Relaxed structures: NaLiZnSe2

Films of NaLiZnSe2 were cut with (001), (010) or (110) faces. Each has the bulk's composition, and bare surfaces. Indices refer to the conventional cell of the ordered crystal (C2/m). The in-plane lattice was held at the bulk's, and all atoms relaxed.

NaLiZnSe2 (C2/m), relaxed in r2SCAN+D3(BJ)-ATM:
{"group": "C2/m", "cell": {"a": 13.687, "b": 4.041, "c": 9.838, "beta": 127.39}, "sites": [["Li", "4i", 0.1464, 0.5, 0.4203], ["Na", "4i", 0.2025, 0, 0.1313], ["Se", "4i", 0.0689, 0.5, 0.8521], ["Se", "4i", 0.172, 0, 0.591], ["Zn", "4i", 0.043, 0, 0.6898]]}

The (001) surface of NaLiZnSe2 (C2/m), 7.9 Å film, relaxed in HSE06:
10
Lattice="7.2516 0.0077 0 -1.1517 3.9137 0 0 0 18.7813" pbc="T T F"
Se 4.858 1.43 6.608
Na 2.097 0.617 6.72
Zn 3.761 3.233 7.853
Li 6.172 1.816 8.736
Se 1.418 2.543 8.671
Li 1.377 0.405 10.045
Se 4.979 3.591 10.11
Zn 2.636 2.902 10.928
Na 5.451 1.604 12.062
Se 2.69 0.792 12.173

The (001) surface of NaLiZnSe2 (C2/m), 7.9 Å film, relaxed in PBEsol:
10
Lattice="7.1503 -0.0007 0 -1.1401 3.8743 0 0 0 18.7813" pbc="T T F"
Se 4.793 1.41 6.594
Na 2.027 0.596 6.724
Zn 3.705 3.195 7.849
Li 6.077 1.788 8.724
Se 1.405 2.518 8.686
Li 1.364 0.401 10.057
Se 4.895 3.545 10.096
Zn 2.595 2.869 10.932
Na 5.414 1.593 12.057
Se 2.647 0.779 12.187

The (001) surface of NaLiZnSe2 (C2/m), 7.9 Å film, relaxed in r2SCAN:
10
Lattice="7.2209 0.0068 0 -1.1473 3.8987 0 0 0 18.7813" pbc="T T F"
Se 4.838 1.424 6.607
Na 2.07 0.609 6.712
Zn 3.744 3.22 7.851
Li 6.146 1.809 8.733
Se 1.42 2.536 8.672
Li 1.369 0.403 10.048
Se 4.948 3.574 10.109
Zn 2.625 2.891 10.93
Na 5.446 1.603 12.069
Se 2.678 0.788 12.174

The (001) surface of NaLiZnSe2 (C2/m), 7.9 Å film, relaxed in r2SCAN+D3(BJ)-ATM:
10
Lattice="7.1331 -0.0072 0 -1.1409 3.8769 0 0 0 18.7813" pbc="T T F"
Se 4.794 1.411 6.596
Na 2.007 0.591 6.707
Zn 3.698 3.195 7.846
Li 6.066 1.785 8.737
Se 1.396 2.517 8.672
Li 1.354 0.399 10.044
Se 4.883 3.543 10.109
Zn 2.581 2.866 10.935
Na 5.413 1.593 12.074
Se 2.627 0.773 12.185

The (010) surface of NaLiZnSe2 (C2/m), 8.1 Å film, relaxed in r2SCAN+D3(BJ)-ATM:
40
Lattice="10.9779 0.0086 0 -1.378 9.7401 0 0 0 19.0577" pbc="T T F"
Se 7.153 0.905 6.222
Se 2.447 8.844 6.222
Li 9.106 2.481 6.545
Li 0.493 7.268 6.545
Se 0.47 2.072 6.606
Se 9.13 7.677 6.606
Na 2.446 3.992 6.69
Na 7.154 5.757 6.69
Zn 4.817 1.175 6.832
Zn 4.783 8.574 6.832
Na 1.995 0.52 8.382
Se 4.342 2.803 8.435
Se 5.258 6.946 8.435
Na 7.605 9.228 8.382
Li 6.816 2.239 8.45
Zn -0.001 3.378 8.512
Zn 9.601 6.371 8.512
Li 2.784 7.51 8.45
Se 8.521 4.078 8.557
Se 1.079 5.67 8.557
Se 7.257 0.805 10.501
Zn 4.801 1.497 10.546
Zn 4.799 8.252 10.546
Se 2.343 8.944 10.501
Se 0.458 2.071 10.622
Li 8.962 2.644 10.607
Li 0.638 7.105 10.607
Se 9.142 7.677 10.622
Na 2.805 4.354 10.675
Na 6.795 5.395 10.675
Zn -0.017 3.7 12.226
Zn 9.617 6.049 12.226
Na 2.354 0.883 12.368
Na 7.246 8.866 12.368
Li 6.671 2.402 12.512
Se 4.33 2.802 12.451
Se 5.27 6.946 12.451
Li 2.928 7.347 12.512
Se 8.625 3.978 12.836
Se 0.975 5.771 12.836

The (110) surface of NaLiZnSe2 (C2/m), 7.6 Å film, relaxed in HSE06:
20
Lattice="7.2516 0.0228 0 -1.4245 8.0862 0 0 0 20.2557" pbc="T T F"
Se 4.919 4.223 6.349
Zn 3.347 2.893 7.173
Na 1.147 7.293 7.276
Li -0.293 3.613 7.509
Se 1.453 1.878 7.941
Li 4.701 5.43 8.552
Se 3.583 7.648 8.566
Se 0.073 5.464 9.379
Na -1.137 8.045 9.915
Zn 1.246 3.296 10.075
Zn 2.274 6.443 10.181
Na 4.657 1.694 10.34
Se 3.447 4.275 10.877
Se -0.063 2.09 11.689
Li 6.071 4.331 11.703
Se 2.067 7.86 12.314
Li 3.814 6.126 12.746
Na 2.373 2.446 12.979
Zn 0.174 6.845 13.082
Se 5.853 5.538 13.907

The (110) surface of NaLiZnSe2 (C2/m), 7.6 Å film, relaxed in PBEsol:
20
Lattice="7.1503 -0.0002 0 -1.43 8.0315 0 0 0 20.2557" pbc="T T F"
Se 4.833 4.118 6.385
Zn 3.306 2.794 7.266
Na 1.094 7.191 7.277
Li -0.286 3.519 7.566
Se 1.438 1.787 8.062
Se 3.554 7.585 8.515
Li 4.605 5.335 8.583
Se 0.059 5.387 9.39
Na -1.129 7.935 10.035
Zn 1.201 3.246 10.127
Zn 2.24 6.41 10.129
Na 4.569 1.721 10.221
Se 3.382 4.269 10.866
Se -0.114 2.071 11.741
Li 5.986 4.321 11.673
Se 2.003 7.869 12.194
Li 3.727 6.137 12.69
Na 2.347 2.465 12.979
Zn 0.135 6.863 12.99
Se 5.758 5.538 13.871

The (110) surface of NaLiZnSe2 (C2/m), 7.6 Å film, relaxed in r2SCAN:
20
Lattice="7.2209 0.0187 0 -1.4229 8.052 0 0 0 20.2557" pbc="T T F"
Se 4.894 4.113 6.366
Zn 3.353 2.799 7.239
Na 1.148 7.229 7.258
Li -0.266 3.545 7.528
Se 1.47 1.812 8.024
Li 4.684 5.377 8.55
Se 3.596 7.614 8.538
Se 0.082 5.422 9.369
Na -1.119 7.983 9.969
Zn 1.226 3.272 10.116
Zn 2.275 6.423 10.14
Na 4.619 1.712 10.287
Se 3.418 4.273 10.886
Se -0.095 2.08 11.718
Li 6.037 4.337 11.706
Se 2.03 7.883 12.231
Li 3.766 6.15 12.728
Na 2.352 2.466 12.998
Zn 0.147 6.896 13.017
Se 5.827 5.6 13.889

The (110) surface of NaLiZnSe2 (C2/m), 7.6 Å film, relaxed in r2SCAN+D3(BJ)-ATM:
20
Lattice="7.1331 0.0097 0 -1.4155 7.9951 0 0 0 20.2557" pbc="T T F"
Se 4.826 4.064 6.376
Na 1.082 7.127 7.247
Zn 3.337 2.708 7.273
Li -0.263 3.5 7.547
Se 1.435 1.755 8.058
Li 4.607 5.33 8.549
Se 3.541 7.582 8.494
Se 0.059 5.362 9.391
Na -1.128 7.905 9.991
Zn 1.208 3.218 10.137
Zn 2.238 6.402 10.119
Na 4.574 1.715 10.265
Se 3.387 4.258 10.865
Li 5.972 4.299 11.706
Se -0.095 2.038 11.762
Se 2.011 7.865 12.198
Li 3.709 6.12 12.709
Na 2.363 2.493 13.009
Zn 0.109 6.912 12.982
Se 5.753 5.565 13.88
